Computed properties of CuZnP2O7 (C2/c)

This crystal was modelled from CuZnP2O7 (C2) by rearranging the Cu and Zn atoms into a pattern of space group C2/c.

VASP relaxed the cell in r2SCAN, with PBE PAW potentials (O, P, Cu, Zn), a 520 eV cutoff, Gaussian smearing of 0.1 eV. That geometry also served for the hybrid HSE06 (VASP). A copy was also relaxed with PBEsol (VASP).

Computing times, on virtual CPUs of a shared AMD EPYC server
Method | k-points | One run
r2SCAN (VASP) | 5×5×5 | not given
r2SCAN (GPAW) | 5×5×5 | 36 min on 8 CPUs
PBEsol (VASP) | 5×5×5 | not given
HSE06 (VASP) | 3×3×3 | not given
One run is the wall time to compute the 22-atom cell from scratch, at fixed geometry with those k-points, plus any analysis of its bands, orbitals and charges, which differs between methods.

The formation energy's elemental references include orthorhombic P. Bulk CuZnP2O7 (C2/c order) was computed with parallel spins. At its relaxed geometry under PBEsol, one antiparallel start ends within 15 meV per magnetic atom, so the true order is left open.

Property | r2SCAN | HSE06 | PBEsol
Band gap (eV) | 0.88 | 3.59 | 0.14
Formation energy (eV/atom) | −2.036 | n/a | −1.853
Spin moment per atom (μB) | 0.09 | 0.09 | 0.09
Volume per atom (Å³) | 10.80 | n/a | 10.86

In r2SCAN the valence edge is mainly Cu d and O p; the conduction edge is mainly Cu d. PBEsol+DMFT in the program w2dynamics has no result, as its Monte Carlo chains kept copper's hole in too low an orbital.

A sample of this composition has been made, with a cell that fits C2/m (Baitahe et al., 2015).

At 0 K, the machine-learned potential SevenNet-l3i5 finds it unstable against strain.

Monoclinic, C2/c (No. 15), with a = 9.533 Å, b = 8.195 Å, c = 6.704 Å, β = 114.9°
O 4d (1/4, 3/4, 0), 8f (0.358, 0.248, 0.227), 8f (0.115, 0.407, 0.155), 8f (0.109, 0.100, 0.143)
P 8f (0.204, 0.251, 0.246)
Cu 4e (0, 0.560, 1/4)
Zn 4e (0, 0.060, 3/4)